Relaxed structures: LaPt2B2C

Films of LaPt2B2C with (100) faces were cut to different thicknesses. Each has the bulk's composition, and bare surfaces. The in-plane lattice was held at the bulk's, and all atoms relaxed.

The (100) surface of LaPt2B2C (I4/mmm), 3.8 Å film, relaxed in r2SCAN:
12
Lattice="10.753 0 0 0 3.8824 0 0 0 14.9246" pbc="T T F"
Pt 2.444 0 6.554
Pt 8.309 0 6.554
B 1.488 1.941 6.615
La 5.376 1.941 6.614
B 9.265 1.941 6.615
C 0 1.941 6.742
C 5.376 0 8.182
La 0 0 8.311
B 3.888 0 8.31
B 6.865 0 8.31
Pt 2.932 1.941 8.37
Pt 7.821 1.941 8.37

The (100) surface of LaPt2B2C (I4/mmm), 3.8 Å film, relaxed in PBEsol:
12
Lattice="10.692 0 0 0 3.8527 0 0 0 14.9246" pbc="T T F"
Pt 2.457 0 6.549
Pt 8.235 0 6.549
B 1.491 1.926 6.619
B 9.2 1.926 6.619
C 0 1.926 6.701
La 5.346 1.926 6.658
C 5.346 0 8.223
La 0 0 8.266
B 3.855 0 8.305
B 6.837 0 8.305
Pt 2.889 1.926 8.376
Pt 7.803 1.926 8.376

The (100) surface of LaPt2B2C (I4/mmm), 5.8 Å film, relaxed in r2SCAN:
18
Lattice="10.753 0 0 0 3.8824 0 0 0 16.8493" pbc="T T F"
B 1.466 1.941 6.428
B 9.287 1.941 6.428
C 0 1.941 6.461
Pt 2.484 0 6.556
Pt 8.269 0 6.556
La 5.376 1.941 6.611
La 0 0 8.425
B 3.847 0 8.425
C 5.376 0 8.425
B 6.906 0 8.425
Pt 2.844 1.941 8.425
Pt 7.909 1.941 8.425
La 5.376 1.941 10.238
Pt 2.484 0 10.294
Pt 8.269 0 10.294
C 0 1.941 10.388
B 1.466 1.941 10.422
B 9.287 1.941 10.422

The (100) surface of LaPt2B2C (I4/mmm), 5.8 Å film, relaxed in PBEsol:
18
Lattice="10.692 0 0 0 3.8527 0 0 0 16.8493" pbc="T T F"
C 0 1.926 6.484
B 1.471 1.926 6.474
B 9.221 1.926 6.474
Pt 2.485 0 6.563
Pt 8.207 0 6.563
La 5.346 1.926 6.636
La 0 0 8.425
B 3.813 0 8.425
C 5.346 0 8.425
B 6.879 0 8.425
Pt 2.794 1.926 8.425
Pt 7.898 1.926 8.425
La 5.346 1.926 10.213
Pt 2.485 0 10.286
Pt 8.207 0 10.286
C 0 1.926 10.365
B 1.471 1.926 10.375
B 9.221 1.926 10.375

The (100) surface of LaPt2B2C (I4/mmm), 7.7 Å film, relaxed in r2SCAN:
24
Lattice="10.753 0 0 0 3.8824 0 0 0 18.7739" pbc="T T F"
B 1.47 1.941 6.381
B 9.283 1.941 6.381
C 0 1.941 6.458
Pt 2.473 0 6.557
Pt 8.28 0 6.557
La 5.376 1.941 6.59
La 0 0 8.333
B 3.857 0 8.294
C 5.376 0 8.254
B 6.896 0 8.294
Pt 2.801 1.941 8.448
Pt 7.952 1.941 8.448
Pt 2.576 0 10.325
Pt 8.177 0 10.325
La 5.376 1.941 10.441
C 0 1.941 10.52
B 1.52 1.941 10.48
B 9.233 1.941 10.48
La 0 0 12.184
Pt 2.904 1.941 12.217
Pt 7.849 1.941 12.217
C 5.376 0 12.316
B 3.906 0 12.393
B 6.847 0 12.393

The (100) surface of LaPt2B2C (I4/mmm), 7.7 Å film, relaxed in PBEsol:
24
Lattice="10.692 0 0 0 3.8527 0 0 0 18.7739" pbc="T T F"
B 1.476 1.926 6.447
B 9.216 1.926 6.447
C 0 1.926 6.49
Pt 2.476 0 6.571
Pt 8.216 0 6.571
La 5.346 1.926 6.632
La 0 0 8.349
B 3.825 0 8.328
C 5.346 0 8.292
B 6.867 0 8.328
Pt 2.755 1.926 8.451
Pt 7.937 1.926 8.451
Pt 2.591 0 10.323
Pt 8.101 0 10.323
B 1.521 1.926 10.446
La 5.346 1.926 10.425
B 9.171 1.926 10.446
C 0 1.926 10.482
La 0 0 12.142
Pt 2.87 1.926 12.203
Pt 7.822 1.926 12.203
B 3.87 0 12.327
C 5.346 0 12.284
B 6.822 0 12.327

The (100) surface of LaPt2B2C (I4/mmm), 9.6 Å film, relaxed in r2SCAN:
30
Lattice="10.753 0 0 0 3.8824 0 0 0 20.6985" pbc="T T F"
B 1.468 1.941 6.326
B 9.285 1.941 6.326
C 0 1.941 6.394
Pt 2.466 0 6.549
Pt 8.287 0 6.549
La 5.376 1.941 6.56
La 0 0 8.331
B 3.853 0 8.292
C 5.376 0 8.252
B 6.9 0 8.292
Pt 2.801 1.941 8.445
Pt 7.952 1.941 8.445
Pt 2.645 0 10.349
Pt 8.108 0 10.349
C 0 1.941 10.349
B 1.496 1.941 10.349
La 5.376 1.941 10.349
B 9.257 1.941 10.349
Pt 2.801 1.941 12.253
Pt 7.952 1.941 12.253
La 0 0 12.368
B 3.853 0 12.406
C 5.376 0 12.447
B 6.9 0 12.406
Pt 2.466 0 14.15
Pt 8.287 0 14.15
La 5.376 1.941 14.139
C 0 1.941 14.305
B 1.468 1.941 14.372
B 9.285 1.941 14.372

The (100) surface of LaPt2B2C (I4/mmm), 9.6 Å film, relaxed in PBEsol:
30
Lattice="10.692 0 0 0 3.8527 0 0 0 20.6985" pbc="T T F"
C 0 1.926 6.447
B 1.473 1.926 6.403
B 9.219 1.926 6.403
Pt 2.468 0 6.573
Pt 8.223 0 6.573
La 5.346 1.926 6.612
B 3.824 0 8.332
C 5.346 0 8.294
B 6.868 0 8.332
La 0 0 8.357
Pt 2.758 1.926 8.452
Pt 7.934 1.926 8.452
Pt 2.646 0 10.349
Pt 8.046 0 10.349
C 0 1.926 10.349
B 1.495 1.926 10.349
La 5.346 1.926 10.349
B 9.197 1.926 10.349
Pt 2.758 1.926 12.246
Pt 7.934 1.926 12.246
La 0 0 12.341
B 3.824 0 12.367
C 5.346 0 12.404
B 6.868 0 12.367
Pt 2.468 0 14.126
Pt 8.223 0 14.126
La 5.346 1.926 14.087
C 0 1.926 14.252
B 1.473 1.926 14.296
B 9.219 1.926 14.296
